Monoclinic CaV3O8 from first principles

CaV3O8 was derived from BaV3O8 (P21/m) by replacing Ba by Ca.

r2SCAN: meta-GGA DFT (VASP), gave the structure
HSE06: hybrid DFT (VASP), at the r2SCAN geometry

Computing times, on virtual CPUs of a shared Intel Xeon server
Method | k-points | One run
r2SCAN (VASP) | 3×4×3 | not given
r2SCAN (GPAW) | 3×4×3 | 48 min on 8 CPUs
HSE06 (VASP) | 2×2×2 | not given
PBEsol+DMFT (w2dynamics) | 6×6×6 | not given
One run is the wall time to compute the 24-atom cell from scratch, at fixed geometry with those k-points, plus any analysis of its bands, orbitals and charges, which differs between methods. DMFT's k-points and times are for primitive cells, which can have fewer atoms, and one run covers its bands and all the iterations of its loop.

A machine-learned potential finds that this structure, once disturbed, distorts and gains at least 11 meV per atom. Bulk CaV3O8 was computed with parallel spins. At its relaxed geometry under PBEsol, one antiparallel start ends within 15 meV per magnetic atom, so the true order is left open. That test may not hold for r2SCAN, which finds much larger moments.

data_CaV3O8
_symmetry_space_group_name_H-M 'P21/m'
_symmetry_Int_Tables_number 11
_cell_length_a 7.407
_cell_length_b 5.556
_cell_length_c 7.867
_cell_angle_alpha 90
_cell_angle_beta 112.79
_cell_angle_gamma 90
loop_
_atom_site_label
_atom_site_fract_x
_atom_site_fract_y
_atom_site_fract_z
O1 0.1677 0.75 0.1021
O2 0.5495 0.75 0.0031
O3 0.2044 0.25 0.2038
O4 0.0967 0.25 0.5069
O5 0.1265 0.0077 0.7958
O6 0.5728 0.0079 0.333
V1 0.9402 0.25 0.1251
V2 0.4433 0.25 0.2043
V3 0.2703 0.25 0.7172
Ca1 0.1801 0.75 0.3994

At 0 K, the machine-learned potential SevenNet-0 finds it unstable, with imaginary vibration at the zone centre (down to 66i cm⁻¹).

Property | Method and value
Band gap (eV) | r2SCAN gives 0.95, HSE06 gives 2.83
Formation energy (eV/atom) | r2SCAN gives −2.744
Spin moment per atom (μB) | r2SCAN gives 0.08, HSE06 gives 0.08
Volume per atom (Å³) | r2SCAN gives 12.44

In r2SCAN the valence edge is mainly V d; the conduction edge is mainly V d. PBEsol in the program Quantum ESPRESSO disagrees on the band gap, giving 0.24 eV. Dynamical mean-field theory (PBEsol+DMFT in w2dynamics; U = 5.8 eV and J = 0.64 eV on V d; a static U of 8 eV on O p) describes the paramagnet at 600 K. Such results depend on U and J, and a gap is typically 0.6 eV off. The paramagnet is an insulator, whose states are 73% V d just below the gap and 45% just above. It has a gap of about 0.7 eV and unscreened d moments of up to 0.9 μB.